Relaxed structures: NaGa4

In NaGa4, every Na atom was replaced by Ca or Sr. Each began in the structure of NaGa4, and the atoms and the lattice relaxed within its symmetry.

NaGa4 (I4/mmm), relaxed in PBE (GPAW):
{"group": "I4/mmm", "cell": {"a": 4.283, "c": 11.411}, "sites": [["Ga", "4d", 0, 0.5, 0.25], ["Ga", "4e", 0, 0, 0.3895], ["Na", "2a", 0, 0, 0]]}

NaGa4 (I4/mmm), relaxed in LDA (Quantum ESPRESSO):
{"group": "I4/mmm", "cell": {"a": 4.115, "c": 11.001}, "sites": [["Ga", "4d", 0, 0.5, 0.25], ["Ga", "4e", 0, 0, 0.3898], ["Na", "2a", 0, 0, 0]]}

CaGa4 (I4/mmm), relaxed in PBE (GPAW):
{"group": "I4/mmm", "cell": {"a": 4.4, "c": 10.829}, "sites": [["Ca", "2a", 0, 0, 0], ["Ga", "4d", 0, 0.5, 0.25], ["Ga", "4e", 0, 0, 0.3849]]}

SrGa4 (I4/mmm), relaxed in PBE (GPAW):
{"group": "I4/mmm", "cell": {"a": 4.497, "c": 10.893}, "sites": [["Ga", "4d", 0, 0.5, 0.25], ["Ga", "4e", 0, 0, 0.3826], ["Sr", "2a", 0, 0, 0]]}

SrGa4 (I4/mmm), relaxed in LDA (Quantum ESPRESSO):
{"group": "I4/mmm", "cell": {"a": 4.334, "c": 10.472}, "sites": [["Ga", "4d", 0, 0.5, 0.25], ["Ga", "4e", 0, 0, 0.3827], ["Sr", "2a", 0, 0, 0]]}

CaGa4 (I4/mmm), held on the lattice of NaGa4, relaxed in PBE (GPAW):
{"group": "I4/mmm", "cell": {"a": 4.281, "c": 11.415}, "sites": [["Ca", "2a", 0, 0, 0], ["Ga", "4d", 0, 0.5, 0.25], ["Ga", "4e", 0, 0, 0.3872]]}
